Computed properties of GeSn4S7Se3 (P3m1)

GeSn4S7Se3 was derived from ZrSn4S7Se3 (P3m1; itself made from SnS2 by substitution) by replacing Zr by Ge.

How was it computed?
VASP relaxed the cell in r2SCAN+rVV10, with PBE PAW potentials (S, Ge_d, Se, Sn_d), a 500 eV cutoff, Gaussian smearing of 0.02 eV. That geometry also served for G0W0@HSE06 (VASP).

Computing times, on virtual CPUs of a shared Intel Xeon server
Method | k-points | One run
r2SCAN+rVV10 (VASP) | 10×10×1 | 4.4 min on 8 CPUs
HSE06 (VASP) | 4×4×1 | 7.2 min on 16 CPUs
G0W0@HSE06 (VASP) | 4×4×1 | 94 min on 16 CPUs
One run is the wall time to compute the 15-atom cell from scratch, at fixed geometry with those k-points, plus any analysis of its bands, orbitals and charges, which differs between methods. Semilocal runs correct the energies, forces and stresses of HSE06 (VASP) for a coarse k-mesh, and a single run's time leaves them out.

The G0W0@HSE06 gap is rough, as its basis and k-mesh aren't fully converged. The formation energy's elemental references include the S8 molecule.

Where are the atoms?
The crystal is trigonal (P3m1). Its primitive cell in fractional coordinates:
a, b, c = 3.666, 3.666, 30.091 Å; α, β, γ = 90°, 90°, 120°
S 0.3333 0.6667 0.0468
S 0.6667 0.3333 0.147
S 0.3333 0.6667 0.4482
S 0.3333 0.6667 0.6518
S 0.6667 0.3333 0.7519
S 0.3333 0.6667 0.8491
S 0.6667 0.3333 0.9495
Se 0.3333 0.6667 0.2499
Se 0.6667 0.3333 0.3554
Se 0.6667 0.3333 0.549
Ge 0 0 0.404
Sn 0 0 0.9981
Sn 0 0 0.1958
Sn 0 0 0.6029
Sn 0 0 0.8005

What does the calculation predict?
Property | Method and value
Band gap (eV) | r2SCAN+rVV10 gives 0.32, G0W0@HSE06 gives 1.08
Formation energy (eV/atom) | r2SCAN+rVV10 gives −0.465
Volume per atom (Å³) | r2SCAN+rVV10 gives 23.35
Harmonic-mean electron mass (m_e) | r2SCAN+rVV10 gives 0.498

In r2SCAN+rVV10 the gap is indirect; the valence edge is mainly Se p; the conduction edge is mainly Ge s, Se p and S p. evGW0@PBEsol in the program VASP has no result, as it needs a gap in the underlying bands, and they have none.